Relaxed structures: CaNiGa6

In CaNiGa6, every Ca atom was replaced by Li, Sr or Eu. Each began in the structure of CaNiGa6, and the atoms and the lattice relaxed within its symmetry.

CaNiGa6 (P4/mmm), relaxed in optPBE-vdW (VASP):
{"group": "P4/mmm", "cell": {"a": 4.265, "c": 8.186}, "sites": [["Ca", "1a", 0, 0, 0], ["Ga", "2h", 0.5, 0.5, 0.1499], ["Ga", "4i", 0, 0.5, 0.3368], ["Ni", "1b", 0, 0, 0.5]]}

CaNiGa6 (P4/mmm), relaxed in HSE06 (our DFT code):
{"group": "P4/mmm", "cell": {"a": 4.216, "c": 8.057}, "sites": [["Ca", "1a", 0, 0, 0], ["Ga", "2h", 0.5, 0.5, 0.1509], ["Ga", "4i", 0, 0.5, 0.3376], ["Ni", "1b", 0, 0, 0.5]]}

LiNiGa6 (P4/mmm), relaxed in optPBE-vdW (VASP):
{"group": "P4/mmm", "cell": {"a": 4.096, "c": 8.67}, "sites": [["Ga", "2h", 0.5, 0.5, 0.1419], ["Ga", "4i", 0, 0.5, 0.3373], ["Li", "1a", 0, 0, 0], ["Ni", "1b", 0, 0, 0.5]]}

LiNiGa6 (P4/mmm), relaxed in r2SCAN (our DFT code):
{"group": "P4/mmm", "cell": {"a": 4.006, "c": 8.51}, "sites": [["Ga", "2h", 0.5, 0.5, 0.1418], ["Ga", "4i", 0, 0.5, 0.3368], ["Li", "1a", 0, 0, 0], ["Ni", "1b", 0, 0, 0.5]]}

LiNiGa6 (P4/mmm), relaxed in HSE06 (our DFT code):
{"group": "P4/mmm", "cell": {"a": 3.931, "c": 8.891}, "sites": [["Ga", "2h", 0.5, 0.5, 0.1385], ["Ga", "4i", 0, 0.5, 0.3366], ["Li", "1a", 0, 0, 0], ["Ni", "1b", 0, 0, 0.5]]}

SrNiGa6 (P4/mmm), relaxed in optPBE-vdW (VASP):
{"group": "P4/mmm", "cell": {"a": 4.358, "c": 8.132}, "sites": [["Ga", "2h", 0.5, 0.5, 0.1548], ["Ga", "4i", 0, 0.5, 0.3385], ["Ni", "1b", 0, 0, 0.5], ["Sr", "1a", 0, 0, 0]]}

SrNiGa6 (P4/mmm), relaxed in HSE06 (our DFT code):
{"group": "P4/mmm", "cell": {"a": 4.289, "c": 8.047}, "sites": [["Ga", "2h", 0.5, 0.5, 0.1545], ["Ga", "4i", 0, 0.5, 0.3393], ["Ni", "1b", 0, 0, 0.5], ["Sr", "1a", 0, 0, 0]]}

EuNiGa6 (P4/mmm), spin-polarized, relaxed in optPBE-vdW (VASP):
{"group": "P4/mmm", "cell": {"a": 4.302, "c": 8.066}, "sites": [["Eu", "1a", 0, 0, 0], ["Ga", "2h", 0.5, 0.5, 0.1517], ["Ga", "4i", 0, 0.5, 0.3365], ["Ni", "1b", 0, 0, 0.5]]}

EuNiGa6 (P4/mmm), spin-polarized, relaxed in r2SCAN (our DFT code):
{"group": "P4/mmm", "cell": {"a": 4.228, "c": 7.951}, "sites": [["Eu", "1a", 0, 0, 0], ["Ga", "2h", 0.5, 0.5, 0.1521], ["Ga", "4i", 0, 0.5, 0.3373], ["Ni", "1b", 0, 0, 0.5]]}

EuNiGa6 (P4/mmm), spin-polarized, relaxed in HSE06 (our DFT code):
{"group": "P4/mmm", "cell": {"a": 4.258, "c": 8.015}, "sites": [["Eu", "1a", 0, 0, 0], ["Ga", "2h", 0.5, 0.5, 0.1528], ["Ga", "4i", 0, 0.5, 0.3382], ["Ni", "1b", 0, 0, 0.5]]}

SrNiGa6 (P4/mmm), held on the lattice of CaNiGa6, relaxed in PBEsol (our DFT code):
{"group": "P4/mmm", "cell": {"a": 4.159, "c": 8.051}, "sites": [["Ga", "2h", 0.5, 0.5, 0.1517], ["Ga", "4i", 0, 0.5, 0.3382], ["Ni", "1b", 0, 0, 0.5], ["Sr", "1a", 0, 0, 0]]}

SrNiGa6 (P4/mmm), held on the lattice of CaNiGa6, relaxed in optPBE-vdW (VASP):
{"group": "P4/mmm", "cell": {"a": 4.266, "c": 8.184}, "sites": [["Ga", "2h", 0.5, 0.5, 0.1528], ["Ga", "4i", 0, 0.5, 0.3383], ["Ni", "1b", 0, 0, 0.5], ["Sr", "1a", 0, 0, 0]]}

SrNiGa6 (P4/mmm), held on the lattice of CaNiGa6, relaxed in r2SCAN (our DFT code):
{"group": "P4/mmm", "cell": {"a": 4.189, "c": 8.027}, "sites": [["Ga", "2h", 0.5, 0.5, 0.1532], ["Ga", "4i", 0, 0.5, 0.3387], ["Ni", "1b", 0, 0, 0.5], ["Sr", "1a", 0, 0, 0]]}

SrNiGa6 (P4/mmm), held on the lattice of CaNiGa6, relaxed in HSE06 (our DFT code):
{"group": "P4/mmm", "cell": {"a": 4.215, "c": 8.057}, "sites": [["Ga", "2h", 0.5, 0.5, 0.1532], ["Ga", "4i", 0, 0.5, 0.3388], ["Ni", "1b", 0, 0, 0.5], ["Sr", "1a", 0, 0, 0]]}
